Nb7Cu6 (R-3m)

This crystal was built from Nb7Ni6 (R-3m) by replacing Ni by Cu.

Method
VASP relaxed the cell in PBEsol, with PBE PAW potentials (Cu, Nb_sv), a 500 eV cutoff, Gaussian smearing of 0.1 eV. A copy was also relaxed with the machine-learned potential SevenNet-0.

Computing times, on virtual CPUs of a shared server
Method | k-points | One run
PBEsol (VASP) | 8×8×8 | 2.5 min on 8 CPUs
SevenNet-0 | n/a | under 1 s on 1 CPU
One run is the wall time to compute the 13-atom cell from scratch, at fixed geometry with those k-points, plus any analysis of its bands, orbitals and charges, which differs between methods.

The density of states is a broadened average over interpolated bands, and can be 20% or more from the value at the Fermi level itself.

Structure
The crystal is trigonal, R-3m (No. 166, hexagonal axes), with a = 4.913 Å, c = 27.361 Å. Its sites are Cu 18h (0.3384, 0.1692, 0.0782); Nb 3a (0, 0, 0), 6c (0, 0, 0.1633), 6c (0, 0, 0.3488), 6c (0, 0, 0.4552).

Stability
At 0 K, SevenNet-0 finds no imaginary vibration in a supercell of 52 atoms. In PBEsol it is unstable against its elements.

Properties
Formation energy (eV/atom): PBEsol gives 0.024, SevenNet-0 gives 0.012
Volume per atom (Å³): PBEsol gives 14.66, SevenNet-0 gives 15.16
Bulk modulus (GPa): SevenNet-0 gives 169
Density of states within 0.4 eV of E_F (states/eV per atom): PBEsol gives 0.83

It has no band gap in PBEsol, and the states at the Fermi level are mainly Nb d and Cu d.